Relaxed structures: InAlS3

In InAlS3, every S atom was replaced by O, Se or Te. Each began in the structure of InAlS3, and the atoms and the lattice relaxed within its symmetry.

InAlO3 (R3m), relaxed in PBE+D3(BJ) (VASP):
{"group": "R3m", "cell": {"a": 3.257, "c": 18.051}, "sites": [["Al", "3a", 0, 0, 0.2332], ["In", "3a", 0, 0, 0.7324], ["O", "3a", 0, 0, 0.1285], ["O", "3a", 0, 0, 0.3384], ["O", "3a", 0, 0, 0.5673]]}

InAlSe3 (Cm), held on the lattice of InAlS3, relaxed in PBE+D3(BJ) (VASP):
{"group": "Cm", "cell": {"a": 6.302, "b": 3.676, "c": 8.938, "beta": 90.7}, "sites": [["Al", "2a", 0.3361, 0, 0.202], ["In", "2a", 0.1536, 0.5, 0.803], ["Se", "2a", 0.0212, 0, 0.0189], ["Se", "2a", 0.1726, 0.5, 0.339], ["Se", "2a", 0.3166, 0, 0.6372]]}
